Relaxed structures: Ge4SSe3

In Ge4SSe3, every Ge atom was replaced by Sn or Pb. Each began in the structure of Ge4SSe3, and the atoms and the lattice relaxed within its symmetry.

Sn4SSe3 (Pm), relaxed in r2SCAN+rVV10 (VASP):
{"group": "Pm", "cell": {"a": 4.551, "b": 4.086, "c": 11.489, "beta": 90.13}, "sites": [["S", "1b", 0.0056, 0.5, 0.6495], ["Se", "1a", 0.5097, 0, 0.851], ["Se", "1a", 0.9864, 0, 0.3566], ["Se", "1b", 0.4828, 0.5, 0.1487], ["Sn", "1a", 0.6371, 0, 0.6163], ["Sn", "1a", 0.8858, 0, 0.1184], ["Sn", "1b", 0.1032, 0.5, 0.8741], ["Sn", "1b", 0.3895, 0.5, 0.3854]]}

Pb4SSe3 (Pmm2), relaxed in r2SCAN+rVV10 (VASP):
{"group": "Pmm2", "cell": {"a": 4.309, "b": 12.228, "c": 4.313}, "sites": [["Pb", "1a", 0, 0, 0.7525], ["Pb", "1b", 0, 0.5, 0.7665], ["Pb", "2h", 0.5, 0.255, 0.2506], ["S", "1d", 0.5, 0.5, 0.2366], ["Se", "1c", 0.5, 0, 0.2483], ["Se", "2g", 0, 0.2512, 0.7475]]}
